Relaxed structures: Cd2SSe

Films of Cd2SSe with (110) faces were cut to different thicknesses. Each has the bulk's composition, and bare surfaces. Indices refer to the conventional cell of the ordered crystal (P4/mmm). On the cubic axes of the simpler crystal in which S and Se aren't told apart, (110) is of the type {100}. The in-plane lattice was held at the bulk's, and all atoms relaxed.

The (110) surface of Cd2SSe (P4/mmm), 5.5 Å film, relaxed in LDA (VASP):
8
Lattice="5.4768 0 0 0 5.4694 0 0 0 15.7341" pbc="T T F"
Se 0 0 6.259
S 2.738 2.735 6.468
Cd 2.738 0 6.71
Cd 0 2.735 6.76
Cd 0 0 8.974
Cd 2.738 2.735 9.025
S 2.738 0 9.266
Se 0 2.735 9.476

The (110) surface of Cd2SSe (P4/mmm), 8.2 Å film, relaxed in LDA (VASP):
12
Lattice="5.4768 0 0 0 5.4694 0 0 0 18.4681" pbc="T T F"
Se 0 0 6.362
Cd 0 2.735 6.531
S 2.738 2.735 6.552
Cd 2.738 0 6.658
Cd 0 0 9.234
S 2.738 0 9.234
Se 0 2.735 9.234
Cd 2.738 2.735 9.234
Cd 2.738 0 11.81
Cd 0 2.735 11.937
S 2.738 2.735 11.916
Se 0 0 12.106

The (110) surface of Cd2SSe (P4/mmm), 10.9 Å film, relaxed in LDA (VASP):
16
Lattice="5.4768 0 0 0 5.4694 0 0 0 21.2022" pbc="T T F"
Se 0 0 6.266
Cd 0 2.735 6.605
S 2.738 2.735 6.558
Cd 2.738 0 6.707
Cd 0 0 9.046
Cd 2.738 2.735 9.189
S 2.738 0 9.285
Se 0 2.735 9.313
Se 0 0 11.889
S 2.738 2.735 11.917
Cd 2.738 0 12.013
Cd 0 2.735 12.157
Cd 2.738 2.735 14.495
Cd 0 0 14.597
S 2.738 0 14.644
Se 0 2.735 14.936
